Computed properties of HfTaSi3C5 (Cm)

This crystal was derived from Ti2Si3C5 (Cm; itself made from SiC by substitution) by replacing 50% of the Ti by Ta in an ordered pattern, then replacing Ti by Hf.

We optimised the atoms and lattice with plane-wave r2SCAN in VASP, keeping the symmetry. For comparison we relaxed it with PBEsol (VASP) and the machine-learned potential SevenNet-l3i5.

Computing times, on virtual CPUs of a shared AMD EPYC server
Method | k-points | One run
r2SCAN (VASP) | 10×10×10 | not given
r2SCAN (GPAW) | 10×10×10 | 30 min on 8 CPUs
PBEsol (VASP) | 10×10×10 | not given
SevenNet-l3i5 | n/a | under 1 s on 1 CPU
One run is the wall time to compute the 10-atom cell from scratch, at fixed geometry with those k-points, plus any analysis of its bands, orbitals and charges, which differs between methods.

The formation energy's elemental references include diamond-cubic C. The density of states is a broadened average over interpolated bands, and can be 20% or more from the value at the Fermi level itself.

The crystal is monoclinic (Cm). Its primitive cell in JSON:
{"lattice_angstrom": [[0.0, -3.2206, 0.0], [-2.5885, 1.6103, -4.605], [5.5584, 1.6103, -4.628]], "species": ["C", "C", "C", "C", "C", "Si", "Si", "Si", "Ta", "Hf"], "fractional": [[0.9965, 0.0231, 0.97], [0.6006, 0.7683, 0.433], [0.2069, 0.6077, 0.8062], [0.7756, 0.3725, 0.1787], [0.4139, 0.2093, 0.6185], [0.4012, 0.9561, 0.8463], [0.6089, 0.5498, 0.668], [0.1935, 0.3506, 0.0364], [0.8004, 0.1509, 0.4499], [0.0025, 0.7618, 0.2431]]}

Property | r2SCAN | PBEsol | SevenNet-l3i5
Formation energy (eV/atom) | −0.133 | −0.015 | −0.113
Volume per atom (Å³) | 12.10 | 12.02 | 12.18
Bulk modulus (GPa) | n/a | n/a | 168
Density of states at E_F (states/eV per atom) | 0.17 | 0.21 | n/a

It has no band gap in r2SCAN, and the states at the Fermi level are mainly Ta d and Hf d.

At 0 K, SevenNet-l3i5 finds no imaginary vibration in a supercell of 80 atoms.